Relaxed structures from a DFT study of interstitial H in As2Se3 (C2/m)

They can include metastable forms and reference structures, such as a clean host or a free molecule. Learned potentials proposed many of the starting structures, and made any amorphous part.

A periodic cell (As20HSe30, charge +1), relaxed in r2SCAN+rVV10:
51
Lattice="-0.8078 0 9.4708 6.8407 -9.333 0.0162 6.8407 9.333 0.0162" pbc="T T T"
Se 5.025 -5.594 0.318
Se 5.084 -1.866 0.289
H 0.362 -0.002 0.272
Se 5.085 1.868 0.289
Se 5.024 5.595 0.318
Se 11.819 0 0.392
As 9.529 -3.712 1.313
As 2.694 -1.885 1.338
As 2.694 1.887 1.337
As 9.529 3.714 1.311
As 9.464 0.001 1.402
Se 7.096 -3.757 2.747
Se 7.073 0 2.729
Se 7.097 3.757 2.746
Se 7.144 -7.45 2.766
Se 7.142 7.449 2.765
Se 3.502 -3.736 3.226
Se 10.27 -1.856 3.227
Se 3.479 0 3.194
Se 10.27 1.855 3.228
Se 3.502 3.733 3.226
As 8.111 -5.596 4.144
As 8.04 -1.884 4.101
As 1.272 -0.002 4.12
As 8.038 1.883 4.1
As 8.11 5.597 4.143
As 4.722 -1.99 5.323
As 4.722 1.99 5.324
As 4.836 -5.655 5.43
As 4.835 5.654 5.429
As 11.682 -0.001 5.465
Se 9.436 -3.702 6.316
Se 2.565 -1.894 6.272
Se 9.446 0 6.344
Se 2.565 1.894 6.272
Se 9.437 3.702 6.317
Se 5.78 -3.764 6.739
Se 5.779 3.764 6.739
Se 5.808 -7.488 6.823
Se 5.721 -0.001 6.786
Se 5.808 7.487 6.823
As 3.698 0 8.133
As 3.343 -3.767 8.163
As 10.192 -1.852 8.216
As 10.192 1.851 8.216
As 3.343 3.764 8.164
Se 7.863 -5.596 9.205
Se 7.849 -1.881 9.215
Se 0.959 -0.002 9.187
Se 7.849 1.878 9.215
Se 7.864 5.593 9.204

A periodic cell (As20HSe30, charge -1), relaxed in r2SCAN+rVV10:
51
Lattice="-0.8078 0 9.4708 6.8407 -9.333 0.0162 6.8407 9.333 0.0162" pbc="T T T"
Se 5.039 -5.579 0.225
Se 5.038 -1.885 0.225
Se 5.003 5.602 0.221
Se 11.89 0.058 0.305
Se 5.047 1.811 0.289
As 9.562 -3.732 1.284
As 2.715 -1.881 1.284
As 9.595 0.012 1.28
As 2.753 1.858 1.264
As 9.557 3.748 1.301
Se 7.153 3.711 2.648
Se 7.15 7.488 2.648
Se 7.111 -7.424 2.762
Se 7.14 -3.733 2.792
Se 7.113 -0.041 2.761
Se 3.54 -3.733 3.075
Se 10.395 -1.882 3.234
Se 3.474 -0.027 3.215
Se 10.317 1.892 3.231
Se 3.555 3.747 3.214
As 1.23 0.013 4.05
As 8.11 5.6 4.02
As 8.158 -5.585 4.125
As 8.157 -1.88 4.125
As 8.073 1.855 4.067
H 6.096 5.6 4.384
As 4.728 5.598 5.159
As 4.763 1.865 5.341
As 4.694 -5.611 5.373
As 4.692 -1.856 5.373
As 11.603 -0.001 5.358
Se 2.533 1.873 6.236
Se 2.474 -1.861 6.276
Se 9.373 -0.005 6.253
Se 9.316 3.728 6.29
Se 8.977 -3.733 6.585
Se 5.689 3.784 6.626
Se 5.685 7.413 6.628
Se 5.755 -7.458 6.724
Se 5.755 -0.009 6.723
Se 5.626 -3.732 6.753
As 10.078 -1.969 8.027
As 3.24 3.835 8.012
As 3.279 -3.734 8.089
As 3.385 0.019 8.195
As 10.228 1.847 8.213
Se 1.028 0.039 9.179
Se 7.869 1.825 9.197
Se 7.783 5.598 9.219
Se 7.833 -5.63 9.254
Se 7.831 -1.837 9.255

A periodic cell (As20HSe30, atomic moments summing to 0.7 μB), relaxed in r2SCAN+rVV10:
51
Lattice="-0.8078 0 9.4708 6.8407 -9.333 0.0162 6.8407 9.333 0.0162" pbc="T T T"
Se 5.032 1.863 0.249
Se 5.043 -5.6 0.251
Se 5.041 -1.864 0.251
Se 11.874 0.007 0.265
Se 5.003 5.601 0.251
As 9.566 -3.732 1.317
As 2.718 -1.866 1.29
As 9.579 0.013 1.268
As 2.738 1.856 1.252
As 9.562 3.734 1.306
Se 7.115 -7.441 2.723
Se 7.106 -3.733 2.746
Se 7.116 -0.025 2.722
Se 7.139 3.718 2.656
Se 7.137 7.48 2.656
Se 3.515 -3.733 3.123
Se 10.35 -1.896 3.246
Se 3.48 -0.017 3.201
Se 10.322 1.882 3.218
Se 3.509 3.76 3.227
As 1.237 0.013 4.045
As 8.1 5.599 4.023
As 8.094 -5.59 4.099
As 8.093 -1.876 4.099
As 8.079 1.854 4.061
H 5.931 5.6 4.365
As 4.77 1.856 5.342
As 4.685 5.599 5.3
As 4.747 -5.605 5.375
As 4.746 -1.86 5.375
As 11.61 0.01 5.359
Se 2.543 1.867 6.242
Se 2.52 -1.869 6.273
Se 9.383 0.001 6.259
Se 9.362 3.737 6.287
Se 9.003 -3.733 6.525
Se 5.722 3.776 6.647
Se 5.72 7.42 6.648
Se 5.761 -7.471 6.729
Se 5.761 0.005 6.729
Se 5.706 -3.732 6.75
As 3.303 -3.734 8.126
As 10.104 -1.925 8.079
As 3.265 3.79 8.065
As 3.372 0.007 8.163
As 10.216 1.859 8.179
Se 7.845 -5.62 9.218
Se 7.843 -1.848 9.218
Se 1.027 0.022 9.176
Se 7.869 1.841 9.194
Se 7.826 5.598 9.199

A periodic cell (As20HSe30, charge +1), relaxed in r2SCAN+rVV10:
51
Lattice="-0.8078 0 9.4708 6.8407 -9.333 0.0162 6.8407 9.333 0.0162" pbc="T T T"
Se 5.007 -5.599 0.327
Se 5.018 -1.869 0.294
Se 4.996 1.867 0.284
Se 4.98 5.564 0.326
Se 11.911 -0.033 0.359
As 9.496 -3.767 1.35
As 2.652 -1.858 1.307
As 2.633 1.833 1.314
As 9.517 3.728 1.341
As 9.223 -0.029 1.435
Se 7.063 -7.499 2.726
Se 7.148 -0.011 2.723
Se 7.073 7.452 2.719
Se 7.076 -3.773 2.814
Se 7.076 3.743 2.764
Se 3.439 -3.73 3.248
Se 10.276 -1.898 3.241
Se 3.421 -0.011 3.183
Se 3.428 3.695 3.209
Se 10.269 1.862 3.266
As 8.047 -5.666 4.127
As 1.194 -0.021 4.08
As 8.04 5.615 4.112
As 8.127 -2.012 4.223
As 8.083 1.943 4.165
As 4.755 -5.619 5.389
As 4.751 -1.919 5.389
As 11.615 -0.011 5.439
As 4.76 1.885 5.408
As 4.751 5.584 5.394
Se 9.346 -3.724 6.276
Se 2.545 -1.886 6.3
Se 2.541 1.848 6.285
Se 9.374 3.7 6.332
Se 9.399 -0.009 6.352
Se 5.749 -7.469 6.774
Se 5.75 -3.758 6.752
Se 5.703 -0.012 6.804
Se 5.734 3.739 6.776
Se 5.731 7.429 6.782
As 3.41 -0.026 8.126
As 3.331 -3.74 8.209
As 10.181 -1.878 8.205
As 10.181 1.87 8.186
As 3.299 3.696 8.212
Se 7.805 -5.614 9.212
Se 7.788 -1.866 9.243
Se 0.979 -0.033 9.177
Se 7.805 1.863 9.236
Se 7.835 5.574 9.211
H 12.586 -0.054 9.376

A periodic cell (As20HSe30, charge +1), relaxed in r2SCAN+rVV10:
51
Lattice="-0.8078 0 9.4708 6.8407 -9.333 0.0162 6.8407 9.333 0.0162" pbc="T T T"
Se 4.962 -5.599 0.334
Se 4.972 -1.899 0.328
Se 5.042 1.857 0.298
Se 5.094 5.628 0.291
Se 11.874 0.059 0.361
As 9.58 -3.653 1.256
As 2.66 -1.909 1.344
As 2.732 1.831 1.288
As 9.466 3.728 1.307
As 9.556 0.04 1.395
Se 7.055 7.483 2.728
Se 7.12 -7.423 2.773
Se 7.182 -3.771 2.76
Se 7.101 -0.039 2.769
Se 7.026 3.703 2.762
Se 3.384 -3.738 3.147
Se 10.353 -1.835 3.217
Se 3.445 -0.027 3.175
Se 10.28 1.891 3.203
Se 3.533 3.762 3.363
As 8.135 -1.863 4.136
As 1.221 -0.015 4.085
As 8.059 1.862 4.123
As 8.004 5.592 4.088
As 8.021 -5.594 4.171
As 4.56 2.211 5.108
As 4.812 -5.625 5.427
As 4.837 -1.98 5.399
As 4.823 5.754 5.43
As 11.716 0.054 5.46
Se 9.433 -3.679 6.348
Se 2.597 -1.876 6.28
Se 9.467 -0.002 6.304
Se 2.513 1.923 6.303
Se 9.397 3.729 6.271
Se 5.776 3.802 6.606
Se 5.97 -0.177 6.663
Se 5.789 -7.427 6.828
Se 5.78 -3.785 6.791
Se 5.832 7.556 6.852
H 5.938 -0.833 8
As 3.295 -3.739 8.189
As 10.254 -1.817 8.204
As 3.314 0.019 8.153
As 10.151 1.875 8.22
As 3.388 3.778 8.174
Se 1.046 0.06 9.137
Se 7.917 -5.568 9.186
Se 7.898 -1.9 9.236
Se 7.82 1.827 9.188
Se 7.81 5.595 9.166

A periodic cell (As20HSe30, charge -1), relaxed in r2SCAN+rVV10:
51
Lattice="-0.8078 0 9.4708 6.8407 -9.333 0.0162 6.8407 9.333 0.0162" pbc="T T T"
Se 5.064 -1.865 0.167
Se 5.051 -5.665 0.296
Se 11.851 -0.013 0.275
Se 5.046 1.932 0.296
Se 5.011 5.613 0.257
As 2.77 1.886 1.236
As 9.561 -3.704 1.332
As 2.808 -1.865 1.255
As 9.56 -0.026 1.329
As 9.615 3.717 1.251
Se 6.991 -3.755 2.639
Se 6.984 0.026 2.64
Se 7.25 7.464 2.696
Se 7.097 -7.486 2.761
H 11.808 -1.871 2.772
Se 7.099 3.753 2.759
Se 3.555 -3.753 3.185
Se 10.384 -1.868 3.185
Se 3.552 0.017 3.19
Se 3.435 3.763 3.231
Se 10.275 1.833 3.251
As 8.022 -5.582 4.064
As 1.322 0.019 4.086
As 8.019 1.85 4.064
As 8.166 5.579 4.102
As 7.36 -1.864 4.163
As 5.007 -1.867 5.119
As 4.753 -5.608 5.316
As 4.749 1.872 5.316
As 11.536 -0.015 5.376
As 4.697 5.61 5.362
Se 2.506 1.873 6.224
Se 9.35 3.727 6.241
Se 9.334 -3.727 6.319
Se 9.334 -0.007 6.321
Se 2.325 -1.869 6.466
Se 5.753 -3.721 6.629
Se 5.748 -0.012 6.63
Se 5.747 -7.455 6.69
Se 5.746 3.718 6.692
Se 5.683 7.465 6.731
As 3.263 -3.628 7.974
As 3.258 -0.107 7.974
As 10.123 -1.869 8.1
As 10.219 1.872 8.213
As 3.376 3.727 8.199
Se 7.885 -5.623 9.189
Se 7.825 -1.869 9.201
Se 1.03 0.006 9.206
Se 7.888 1.887 9.187
Se 7.873 5.59 9.221

A periodic cell (As20HSe30, charge -1), relaxed in r2SCAN+rVV10:
51
Lattice="-0.8078 0 9.4708 6.8407 -9.333 0.0162 6.8407 9.333 0.0162" pbc="T T T"
Se 5.102 -5.578 0.32
Se 5.078 -1.827 0.406
Se 11.896 0.005 0.351
Se 5.032 5.636 0.44
Se 5.026 1.932 0.499
As 2.741 -1.838 1.306
As 9.589 0.007 1.346
As 2.689 1.901 1.324
As 9.644 3.771 1.324
As 9.359 -3.707 1.462
Se 6.848 -7.587 2.374
Se 6.974 -3.434 2.529
Se 7.004 7.321 2.579
Se 7.078 0.163 2.728
Se 7.109 3.768 2.729
Se 3.475 -3.646 3.267
Se 10.208 -1.872 3.284
Se 3.243 0.063 3.257
Se 10.335 1.907 3.301
Se 3.131 3.691 3.32
As 0.922 0.029 3.856
As 7.698 -6.021 4.028
As 7.895 -1.822 4.011
As 8.038 5.639 4.05
As 8.067 1.934 4.113
H 1.231 1.971 4.726
As 4.797 -5.556 5.396
As 11.642 0.001 5.43
As 4.929 -1.798 5.456
As 4.882 5.602 5.482
As 4.953 1.923 5.568
Se 2.691 -1.765 6.349
Se 9.482 -3.76 6.38
Se 9.444 0.001 6.354
Se 9.447 3.809 6.372
Se 2.766 1.882 6.503
Se 5.79 -7.454 6.75
Se 5.879 -3.683 6.738
Se 5.943 0.025 6.843
Se 5.861 7.469 6.758
Se 5.912 3.82 6.87
As 3.425 -3.65 8.166
As 3.443 0.046 8.241
As 10.243 1.864 8.177
As 10.224 -1.953 8.252
As 3.399 3.812 8.318
Se 1.097 0.014 9.108
Se 7.869 -5.553 9.175
Se 7.912 -1.824 9.209
Se 7.927 1.919 9.244
Se 7.957 5.614 9.184

A periodic cell (As40HSe60, atomic moments summing to 0.7 μB), relaxed in r2SCAN+rVV10:
101
Lattice="-13.6814 0 -0.0324 -6.0329 9.333 -9.487 -6.0329 -9.333 -9.487" pbc="T T T"
Se -13.893 -0.017 -18.685
As -16.202 0.006 -17.68
Se -18.675 -0.003 -16.257
Se -11.865 -1.871 -16.241
Se -11.845 1.873 -16.223
Se -15.452 -1.882 -15.81
Se -22.308 -0.017 -15.829
Se -15.425 1.866 -15.766
As -10.86 -3.729 -14.865
As -17.688 -1.862 -14.883
As -10.859 0 -14.865
As -17.669 1.869 -14.889
As -10.841 3.739 -14.825
As -20.997 1.854 -13.657
As -14.094 -3.736 -13.581
As -20.945 -1.868 -13.611
As -14.112 -0.007 -13.59
As -14.158 3.724 -13.598
Se -9.49 -5.587 -12.659
Se -9.493 -1.876 -12.656
Se -16.342 -0.013 -12.658
Se -9.541 1.851 -12.677
Se -16.386 3.73 -12.658
Se -16.325 -3.732 -12.648
Se -9.937 5.606 -12.436
Se -19.952 0.012 -12.26
Se -20.008 3.759 -12.332
Se -13.094 -5.599 -12.212
Se -19.933 -3.735 -12.247
Se -13.097 -1.867 -12.211
Se -13.133 1.869 -12.217
Se -13.192 5.602 -12.185
As -8.827 3.786 -10.869
As -8.835 7.404 -10.868
As -8.692 -7.482 -10.779
As -15.549 -5.599 -10.801
As -8.696 -3.737 -10.806
As -15.55 -1.871 -10.798
As -8.693 0.007 -10.78
As -15.571 1.861 -10.803
As -15.605 5.597 -10.823
Se -11.041 -7.454 -9.79
Se -17.89 -5.593 -9.821
Se -11.03 -3.737 -9.787
Se -17.891 -1.88 -9.816
Se -11.041 -0.018 -9.795
Se -17.921 1.832 -9.816
Se -11.1 3.693 -9.772
Se -17.958 5.598 -9.819
Se -11.103 7.505 -9.765
Se -14.695 -7.483 -9.178
Se -7.805 -5.607 -9.195
Se -14.685 -3.731 -9.161
Se -7.809 -1.851 -9.195
Se -14.692 0.022 -9.18
Se -7.859 1.89 -9.201
Se -14.725 3.751 -9.19
Se -7.906 5.602 -9.21
Se -14.723 7.458 -9.187
As -17.038 -7.484 -8.211
As -10.143 -5.598 -8.181
As -17.028 -3.731 -8.197
As -10.147 -1.859 -8.182
As -17.037 0.023 -8.206
As -10.167 1.869 -8.198
As -17.065 3.752 -8.201
As -10.2 5.601 -8.16
As -17.062 7.455 -8.2
Se -12.585 -5.612 -6.822
Se -12.587 -1.848 -6.817
Se -12.641 1.873 -6.772
Se -5.833 3.74 -6.751
Se -12.665 5.6 -6.756
Se -5.801 -3.733 -6.721
Se -5.805 -0.003 -6.741
Se -16.282 5.599 -6.369
Se -16.246 -5.585 -6.277
Se -9.351 -3.732 -6.334
Se -16.245 -1.888 -6.279
Se -9.386 0 -6.288
Se -16.272 1.881 -6.344
Se -9.417 3.744 -6.327
As -11.593 -3.726 -5.432
As -11.629 0.006 -5.404
As -4.822 1.873 -5.378
As -11.653 3.733 -5.398
As -4.808 -1.869 -5.34
H -13.869 -3.76 -5.241
As -15.021 -3.747 -4.202
As -14.966 -0.001 -4.176
As -8.123 -1.859 -4.114
As -8.075 1.87 -4.104
As -14.91 3.725 -4.125
Se -10.351 -1.854 -3.177
Se -3.507 0.019 -3.191
Se -10.305 1.884 -3.174
Se -13.977 -1.908 -2.858
Se -13.919 1.846 -2.776
Se -7.095 -0.003 -2.734
As -9.534 -0.002 -1.317
Se -11.884 0.03 -0.334

A periodic cell (As40HSe60, charge +1), relaxed in r2SCAN+rVV10:
101
Lattice="-13.6814 0 -0.0324 -6.0329 9.333 -9.487 -6.0329 -9.333 -9.487" pbc="T T T"
Se -13.906 0.028 -18.619
As -16.227 0.008 -17.633
Se -11.851 -1.866 -16.221
Se -18.682 -0.006 -16.182
Se -11.825 1.887 -16.174
Se -15.424 -1.865 -15.804
Se -22.292 -0.021 -15.828
Se -15.45 1.879 -15.774
As -10.866 -3.751 -14.864
As -17.651 -1.879 -14.844
As -10.834 -0.016 -14.832
As -17.679 1.871 -14.822
As -10.895 3.733 -14.768
As -21.232 2.215 -13.923
As -20.943 -1.991 -13.659
As -14.086 -3.743 -13.634
As -14.094 0.018 -13.634
As -14.132 3.737 -13.615
Se -9.509 -5.612 -12.674
Se -16.307 -3.746 -12.684
Se -9.487 -1.895 -12.677
Se -16.322 -0.024 -12.689
Se -9.595 1.91 -12.672
Se -16.373 3.739 -12.679
Se -9.546 5.673 -12.628
Se -19.79 -0.157 -12.407
Se -20.035 3.831 -12.396
Se -13.084 -5.614 -12.269
Se -19.944 -3.799 -12.265
Se -13.101 -1.864 -12.24
Se -13.121 1.886 -12.244
Se -13.136 5.601 -12.237
H -19.752 -0.82 -11.074
As -8.742 -7.46 -10.774
As -15.538 -5.617 -10.845
As -8.743 -3.746 -10.779
As -15.476 -1.866 -10.84
As -8.775 0.021 -10.819
As -15.585 1.87 -10.828
As -8.737 3.793 -10.789
As -15.591 5.599 -10.827
As -8.746 7.51 -10.778
Se -17.866 -5.596 -9.854
Se -11.034 0.018 -9.856
Se -17.923 1.824 -9.863
Se -17.929 5.613 -9.85
Se -11.064 -7.466 -9.792
Se -11.059 -3.74 -9.802
Se -17.85 -1.951 -9.796
Se -11.065 3.76 -9.796
Se -11.068 7.488 -9.78
Se -14.68 -7.485 -9.189
Se -14.65 -3.734 -9.211
Se -7.874 -1.876 -9.159
Se -14.687 0.018 -9.197
Se -7.867 1.89 -9.19
Se -14.736 3.73 -9.197
Se -7.863 5.619 -9.177
Se -14.711 7.449 -9.188
Se -7.875 -5.595 -9.142
As -16.999 -3.693 -8.288
As -17.019 -7.523 -8.241
As -10.201 -5.606 -8.175
As -10.189 -1.872 -8.162
As -17.01 0.032 -8.171
As -10.172 1.903 -8.179
As -17.076 3.73 -8.236
As -10.198 5.62 -8.175
As -17.045 7.442 -8.195
Se -12.655 -1.861 -6.753
Se -5.81 -0.013 -6.759
Se -12.644 1.877 -6.758
Se -12.667 -5.611 -6.718
Se -5.767 -3.769 -6.711
Se -5.841 3.728 -6.748
Se -12.632 5.601 -6.75
Se -16.286 1.872 -6.377
Se -16.288 5.563 -6.382
Se -9.438 -3.711 -6.321
Se -16.249 -1.835 -6.334
Se -9.417 0.005 -6.322
Se -9.408 3.729 -6.319
Se -16.193 -5.569 -6.139
As -11.671 -3.725 -5.363
As -4.79 -1.862 -5.357
As -11.653 0.008 -5.386
As -4.838 1.861 -5.383
As -11.649 3.73 -5.379
As -14.959 -3.577 -4.14
As -8.091 -1.873 -4.136
As -14.911 0.04 -4.113
As -8.07 1.861 -4.145
As -14.911 3.694 -4.124
Se -10.323 -1.852 -3.186
Se -3.479 0.03 -3.162
Se -10.295 1.868 -3.192
Se -13.923 -1.784 -2.725
Se -7.095 -0.012 -2.746
Se -13.909 1.876 -2.734
As -9.497 -0.012 -1.332
Se -11.864 0.045 -0.317

A periodic cell (As40HSe60, charge -1), relaxed in r2SCAN+rVV10:
101
Lattice="-13.6814 0 -0.0324 -6.0329 9.333 -9.487 -6.0329 -9.333 -9.487" pbc="T T T"
Se -13.857 -0.008 -18.611
As -16.194 -0.001 -17.652
Se -11.861 -1.864 -16.188
Se -18.671 0.121 -16.249
Se -11.824 1.871 -16.184
Se -15.496 -1.887 -15.766
Se -22.275 -0.023 -15.794
Se -15.409 1.878 -15.767
As -17.8 -1.855 -14.96
As -10.867 -3.741 -14.847
As -10.821 0.001 -14.801
As -17.663 1.904 -14.847
As -10.839 3.745 -14.814
As -14.144 -3.767 -13.588
As -20.921 -1.863 -13.627
As -14.174 -0.017 -13.633
As -20.964 1.882 -13.621
As -14.132 3.743 -13.614
Se -9.479 -1.879 -12.651
Se -16.387 -0.022 -12.68
Se -9.522 1.857 -12.677
Se -16.361 3.769 -12.69
Se -9.487 -5.606 -12.629
Se -16.361 -3.829 -12.634
Se -9.489 5.629 -12.627
Se -19.919 -3.745 -12.272
Se -13.152 -1.91 -12.258
Se -19.934 0.008 -12.268
Se -13.046 -5.576 -12.189
Se -13.146 1.855 -12.249
Se -19.948 3.735 -12.237
Se -13.103 5.619 -12.228
As -8.698 -7.492 -10.802
As -8.682 -3.749 -10.79
As -15.615 -1.926 -10.839
As -8.754 0.011 -10.834
As -15.596 1.853 -10.834
As -15.589 5.637 -10.798
As -15.498 -5.622 -10.722
As -8.737 3.82 -10.705
As -8.689 7.424 -10.718
Se -11.073 -0.047 -9.898
Se -11.014 -7.458 -9.798
Se -17.85 -5.62 -9.8
Se -11.023 -3.767 -9.83
Se -17.936 -1.894 -9.825
Se -17.94 1.863 -9.838
Se -11.124 3.782 -9.821
Se -17.917 5.616 -9.841
Se -11.036 7.516 -9.829
Se -7.814 -5.594 -9.15
Se -7.858 -1.846 -9.162
Se -14.75 -0.011 -9.229
Se -14.737 3.72 -9.184
Se -7.849 5.59 -9.156
Se -14.69 -3.662 -9.12
Se -7.909 1.888 -9.124
Se -14.708 7.402 -9.108
Se -14.643 -7.459 -9.049
As -10.137 -5.587 -8.185
As -17.017 -3.718 -8.174
As -10.186 -1.86 -8.227
As -17.069 0 -8.222
As -10.231 1.865 -8.214
As -17.06 3.729 -8.207
As -17.038 7.463 -8.189
As -16.996 -7.46 -8.14
As -10.429 5.609 -8.093
Se -12.851 1.69 -7.061
Se -12.716 5.901 -7.01
Se -12.704 -2.001 -6.864
Se -12.627 -5.581 -6.739
Se -5.819 -3.728 -6.71
Se -5.853 0.003 -6.721
Se -5.859 3.736 -6.717
Se -16.25 -5.579 -6.294
Se -9.391 -3.691 -6.308
Se -16.273 -1.842 -6.317
Se -9.539 0.027 -6.347
Se -16.29 1.87 -6.345
Se -9.669 3.654 -6.309
Se -16.275 5.578 -6.321
As -11.851 -0.046 -5.601
As -11.931 3.309 -5.48
As -11.636 -3.732 -5.394
As -4.824 -1.85 -5.352
As -4.832 1.866 -5.362
H -11.455 2.035 -4.73
As -14.915 3.736 -4.151
As -14.9 -3.723 -4.107
As -8.043 -1.847 -4.07
As -14.893 -0.007 -4.13
As -8.008 1.856 -3.98
Se -3.439 0.016 -3.163
Se -10.278 -1.785 -3.146
Se -10.166 1.834 -2.913
Se -13.864 -1.856 -2.774
Se -13.887 1.87 -2.777
Se -6.981 -0.027 -2.67
As -9.454 -0.005 -1.223
Se -11.815 0.03 -0.327

A periodic cell (As20HSe30, charge +1), relaxed in r2SCAN+rVV10:
51
Lattice="-0.8078 0 9.4708 6.8407 -9.333 0.0162 6.8407 9.333 0.0162" pbc="T T T"
Se 5.02 -5.625 0.333
Se 4.986 -1.87 0.31
Se 11.855 -0.004 0.336
Se 5.003 1.903 0.302
Se 5.022 5.624 0.325
As 2.568 -1.899 1.03
As 2.637 1.924 1.159
As 9.52 -0.003 1.333
As 9.541 3.713 1.345
As 9.549 -3.712 1.376
Se 7.013 -7.481 2.738
Se 7.072 0.002 2.747
Se 7.048 3.745 2.73
Se 7.004 7.493 2.739
Se 7.078 -3.749 2.754
Se 3.408 -3.681 3.223
Se 10.276 -1.875 3.226
Se 10.269 1.902 3.219
Se 3.434 3.677 3.191
Se 3.415 0.006 3.32
H 3.502 -1.526 3.373
As 8.055 -5.626 4.102
As 8.029 -1.871 4.111
As 1.058 0.017 4.078
As 8.027 1.887 4.1
As 8.007 5.611 4.074
As 4.838 -5.604 5.424
As 11.639 0.002 5.445
As 4.808 5.613 5.411
As 4.907 1.888 5.484
As 4.987 -1.884 5.565
Se 9.419 -3.738 6.301
Se 2.698 -1.867 6.301
Se 9.405 0.008 6.303
Se 2.65 1.867 6.296
Se 9.45 3.75 6.319
Se 5.779 -7.467 6.793
Se 5.799 3.778 6.838
Se 5.762 7.466 6.787
Se 5.847 -3.794 6.886
Se 5.863 0.03 6.895
As 3.381 0.004 8.13
As 3.387 -3.76 8.15
As 10.171 -1.858 8.214
As 10.182 1.86 8.203
As 3.372 3.767 8.154
Se 0.982 0.009 9.009
Se 7.822 5.584 9.085
Se 7.833 -5.606 9.169
Se 7.837 -1.872 9.241
Se 7.842 1.886 9.221

A periodic cell (As40HSe60, charge +1), relaxed in r2SCAN+rVV10:
101
Lattice="-13.6814 0 -0.0324 -6.0329 9.333 -9.487 -6.0329 -9.333 -9.487" pbc="T T T"
Se -13.891 -0.01 -18.684
As -16.226 -0.001 -17.707
Se -11.875 -1.845 -16.254
Se -18.701 -0.001 -16.292
Se -11.86 1.84 -16.246
Se -15.462 -1.86 -15.815
Se -15.459 1.853 -15.818
H -22.201 -1.499 -15.676
Se -22.279 0.032 -15.747
As -10.824 -3.703 -14.893
As -17.705 -1.858 -14.917
As -10.933 -0.003 -14.882
As -17.701 1.862 -14.916
As -10.805 3.709 -14.888
As -14.092 -3.707 -13.631
As -14.102 -0.005 -13.611
As -14.088 3.7 -13.644
As -20.811 -1.881 -13.463
As -20.873 1.853 -13.539
Se -9.476 -5.577 -12.661
Se -16.319 -3.712 -12.685
Se -16.329 0.001 -12.661
Se -16.317 3.718 -12.698
Se -9.487 5.58 -12.689
Se -9.412 -1.862 -12.606
Se -9.444 1.855 -12.621
Se -13.101 5.584 -12.262
Se -13.101 -5.587 -12.249
Se -19.884 -3.774 -12.168
Se -13.087 -1.86 -12.241
Se -13.089 1.859 -12.245
Se -19.917 3.752 -12.22
Se -19.871 0.015 -12.127
As -15.498 -5.569 -10.883
As -15.497 5.565 -10.909
As -8.714 -7.463 -10.814
As -8.699 -3.735 -10.769
As -15.53 -1.858 -10.824
As -8.692 -0.004 -10.761
As -15.527 1.853 -10.827
As -8.706 3.723 -10.791
As -8.718 7.457 -10.812
Se -17.889 -5.608 -9.88
Se -17.903 5.587 -9.945
Se -11.054 -7.47 -9.838
Se -11.036 -3.733 -9.819
Se -17.871 -1.879 -9.821
Se -11.032 -0.003 -9.812
Se -17.87 1.881 -9.823
Se -11.047 3.729 -9.822
Se -11.061 7.463 -9.838
Se -14.693 -7.469 -9.259
Se -14.72 7.479 -9.274
Se -7.843 -5.634 -9.161
Se -14.656 -3.737 -9.208
Se -14.666 0.007 -9.195
Se -14.658 3.751 -9.217
Se -7.849 5.632 -9.177
Se -7.828 -1.876 -9.139
Se -7.831 1.898 -9.149
As -17.129 7.442 -8.518
As -17.057 -7.414 -8.401
As -10.184 -5.612 -8.198
As -16.98 -3.72 -8.195
As -10.174 -1.867 -8.185
As -17.007 0.004 -8.213
As -10.175 1.882 -8.192
As -16.985 3.728 -8.22
As -10.188 5.613 -8.206
Se -12.652 -5.604 -6.793
Se -5.774 -3.754 -6.757
Se -12.633 -1.865 -6.784
Se -5.775 0.007 -6.755
Se -12.636 1.871 -6.787
Se -5.783 3.758 -6.762
Se -12.657 5.606 -6.799
Se -16.238 -5.677 -6.39
Se -16.226 -1.884 -6.376
Se -16.228 1.903 -6.381
Se -16.244 5.658 -6.353
Se -9.406 -3.752 -6.34
Se -9.395 0.002 -6.335
Se -9.411 3.749 -6.341
As -11.645 -3.739 -5.42
As -4.776 -1.873 -5.388
As -11.635 0.006 -5.412
As -4.777 1.888 -5.393
As -11.651 3.747 -5.424
As -8.045 -1.878 -4.19
As -8.047 1.882 -4.182
As -14.905 -3.754 -4.149
As -14.893 -0.003 -4.149
As -14.898 3.751 -4.133
Se -10.269 -1.876 -3.256
Se -3.451 0.007 -3.223
Se -10.274 1.888 -3.248
Se -13.908 -1.876 -2.789
Se -7.062 0.003 -2.797
Se -13.903 1.868 -2.785
As -9.481 0.006 -1.453
Se -11.882 -0.001 -0.533

A periodic cell (As20HSe30, charge -1), relaxed in r2SCAN+rVV10:
51
Lattice="-0.8078 0 9.4708 6.8407 -9.333 0.0162 6.8407 9.333 0.0162" pbc="T T T"
Se 5.052 1.883 0.233
Se 5.05 5.633 0.234
Se 5.036 -5.573 0.252
Se 5.008 -1.809 0.287
Se 11.853 -0.006 0.307
As 2.673 -1.823 1.244
As 9.521 0.009 1.264
As 9.618 -3.794 1.428
As 2.782 1.981 1.416
As 9.561 3.76 1.373
Se 7.154 -7.427 2.745
Se 7.152 -3.722 2.744
Se 7.184 3.756 2.745
Se 7.119 0.029 2.773
Se 7.116 7.487 2.773
Se 3.729 3.757 2.972
Se 3.534 -3.716 3.198
Se 10.338 -1.849 3.247
Se 3.501 0.029 3.229
Se 10.379 1.898 3.212
As 8.099 -1.842 4.12
As 1.264 0.026 4.105
As 8.155 1.892 4.124
As 8.151 5.626 4.123
As 8.007 -5.575 4.189
H 6.504 -5.573 4.803
As 4.765 -5.576 5.4
As 4.771 -1.841 5.384
As 11.612 0.021 5.4
As 4.711 1.898 5.361
As 4.71 5.617 5.363
Se 2.531 -1.855 6.244
Se 9.326 -3.718 6.303
Se 9.373 0.038 6.261
Se 2.485 1.902 6.281
Se 9.239 3.756 6.455
Se 5.747 0.039 6.711
Se 5.714 3.757 6.719
Se 5.748 7.474 6.712
Se 5.709 -7.44 6.786
Se 5.707 -3.711 6.788
As 3.274 -3.759 8.122
As 10.117 1.941 8.141
As 3.313 3.757 8.149
As 10.153 -1.84 8.236
As 3.31 0.021 8.219
Se 7.84 -1.806 9.198
Se 0.996 -0.015 9.179
Se 7.86 -5.576 9.251
Se 7.818 1.901 9.256
Se 7.815 5.611 9.254
